Relaxed structures: Ga2Al2PAs3

One point defect at a time was put into Ga2Al2PAs3: Al vacancy (next to 4 As); As vacancy (site 1 of 2). The perfect cell has 32 atoms. Its lattice was held, and the atoms relaxed.

Ga2Al2PAs3 (Amm2), relaxed in r2SCAN+D4:
{"group": "Amm2", "cell": {"a": 3.965, "b": 7.927, "c": 11.178}, "sites": [["Al", "2b", 0.5, 0, 0.5048], ["Al", "2b", 0.5, 0, 0.9994], ["As", "2a", 0, 0, 0.1246], ["As", "4e", 0.5, 0.2493, 0.3752], ["Ga", "4d", 0, 0.2454, 0.7479], ["P", "2a", 0, 0, 0.6249]]}

A neutral Al vacancy (next to 4 As) in Ga2Al2PAs3 (Amm2), 32-atom cell, relaxed in r2SCAN:
{"group": "Cmm2", "cell": {"a": 7.951, "b": 15.914, "c": 11.232}, "sites": [["Al", "2a", 0, 0, 0.495], ["Al", "2a", 0, 0, 0.9993], ["Al", "2b", 0, 0.5, 0.4956], ["Al", "4e", 0, 0.2486, 0.5003], ["Al", "4e", 0, 0.2539, 0.9956], ["As", "4c", 0.25, 0.25, 0.3727], ["As", "4d", 0.2372, 0.5, 0.8845], ["As", "4e", 0, 0.1235, 0.627], ["As", "4e", 0, 0.1268, 0.1252], ["As", "4e", 0, 0.3748, 0.6253], ["As", "4e", 0, 0.3857, 0.1156], ["Ga", "8f", 0.2447, 0.379, 0.2477], ["Ga", "8f", 0.2487, 0.3749, 0.7564], ["P", "4c", 0.25, 0.25, 0.8754], ["P", "4d", 0.25, 0, 0.375]]}

A neutral Al vacancy (next to 4 As) in Ga2Al2PAs3 (Amm2), 32-atom cell, relaxed in PBEsol:
{"group": "Cmm2", "cell": {"a": 7.946, "b": 15.892, "c": 11.207}, "sites": [["Al", "2a", 0, 0, 0.495], ["Al", "2a", 0, 0, 0.995], ["Al", "2b", 0, 0.5, 0.4955], ["Al", "4e", 0, 0.2478, 0.5003], ["Al", "4e", 0, 0.2555, 0.9962], ["As", "4c", 0.25, 0.25, 0.371], ["As", "4d", 0.225, 0.5, 0.8899], ["As", "4e", 0, 0.1228, 0.629], ["As", "4e", 0, 0.1268, 0.1241], ["As", "4e", 0, 0.3745, 0.6258], ["As", "4e", 0, 0.3919, 0.1111], ["Ga", "8f", 0.2434, 0.3795, 0.2463], ["Ga", "8f", 0.2482, 0.3759, 0.7582], ["P", "4c", 0.25, 0.25, 0.8757], ["P", "4d", 0.2498, 0, 0.3747]]}

A neutral As vacancy (site 1 of 2) in Ga2Al2PAs3 (Amm2), 32-atom cell, spin-polarized, relaxed in r2SCAN:
31
Lattice="7.9508 0 0 -3.9754 -7.957 0 0 0 -11.2324" pbc="T T T"
Al 5.963 -3.977 -11.159
Al 1.988 -3.948 -11.169
Al -1.988 -7.848 -11.138
P 0.009 -3.935 -9.814
P 3.967 -3.935 -9.814
As 0.056 -7.798 -9.746
As 3.92 -7.798 -9.746
Ga 0.025 -1.945 -8.502
Ga 3.951 -1.945 -8.502
Ga 0.203 -5.753 -8.194
Ga 3.773 -5.753 -8.194
As 1.988 -2.067 -7.053
As 5.963 -2.013 -7.064
As -1.988 -5.988 -7.026
Al 1.988 -4.353 -6.091
Al -1.988 -4.028 -5.591
Al 1.988 -0.049 -5.615
Al 5.963 -0.326 -5.355
As 0.114 -4.038 -4.353
As 3.861 -4.038 -4.353
P 0.031 -0.011 -4.203
P 3.944 -0.011 -4.203
Ga 0.051 -2.03 -2.858
Ga 3.924 -2.03 -2.858
Ga 0.013 -5.971 -2.847
Ga 3.962 -5.971 -2.847
As -1.988 -5.934 -1.422
As 1.988 -5.946 -1.403
As 5.963 -2.021 -1.447
As 1.988 -1.927 -1.347
Al 1.988 -7.952 -0.011

A neutral As vacancy (site 1 of 2) in Ga2Al2PAs3 (Amm2), 32-atom cell, spin-polarized, relaxed in PBEsol:
31
Lattice="7.9456 0 0 -3.9728 -7.946 0 0 0 -11.2071" pbc="T T T"
Al -1.986 -7.829 -11.103
Al -1.986 -3.977 -11.123
Al 1.986 -3.943 -11.142
P 0.012 -3.934 -9.782
P 3.96 -3.934 -9.782
As 0.06 -7.776 -9.712
As 3.913 -7.776 -9.712
Ga 0.029 -1.941 -8.481
Ga 3.944 -1.941 -8.481
Ga 0.222 -5.743 -8.158
Ga 3.75 -5.743 -8.158
As 5.959 -2.012 -7.056
As -1.986 -5.981 -7.02
As 1.986 -2.082 -7.028
Al 1.986 -4.393 -6.105
Al -1.986 -4.022 -5.571
Al 1.986 -0.051 -5.598
Al 5.959 -0.288 -5.369
As 0.131 -4.032 -4.354
As 3.842 -4.032 -4.354
P 0.031 -0.005 -4.191
P 3.942 -0.005 -4.191
Ga 0.053 -2.026 -2.861
Ga 3.92 -2.026 -2.861
Ga 0.013 -5.958 -2.844
Ga 3.96 -5.958 -2.844
As 5.959 -2.029 -1.452
As -1.986 -5.923 -1.423
As 1.986 -5.94 -1.401
As 1.986 -1.916 -1.343
Al 5.959 -0.005 -0.014

A neutral As vacancy (site 1 of 2) in Ga2Al2PAs3 (Amm2), 32-atom cell, spin-polarized, relaxed in r2SCAN+D4:
31
Lattice="7.9295 0 0 -3.9648 -7.9273 0 0 0 -11.1775" pbc="T T T"
Al -1.982 -7.815 -11.078
Al -1.982 -3.965 -11.1
Al 1.982 -3.934 -11.114
P 0.01 -3.925 -9.763
P 3.955 -3.925 -9.763
As 0.057 -7.766 -9.695
As 3.908 -7.766 -9.695
Ga 0.025 -1.938 -8.46
Ga 3.94 -1.938 -8.46
Ga 0.209 -5.734 -8.145
Ga 3.756 -5.734 -8.145
As -1.982 -5.966 -6.993
As 1.982 -2.066 -7.016
As 5.947 -2.002 -7.031
Al 1.982 -4.353 -6.07
Al -1.982 -4.011 -5.562
Al 1.982 -0.051 -5.587
Al 5.947 -0.303 -5.343
As 0.118 -4.023 -4.336
As 3.847 -4.023 -4.336
P 0.03 -0.008 -4.186
P 3.935 -0.008 -4.186
Ga 0.012 -5.947 -2.834
Ga 3.953 -5.947 -2.834
Ga 0.051 -2.022 -2.847
Ga 3.913 -2.022 -2.847
As -1.982 -5.911 -1.416
As 1.982 -5.924 -1.398
As 5.947 -2.016 -1.441
As 1.982 -1.916 -1.339
Al 1.982 -7.924 -0.012
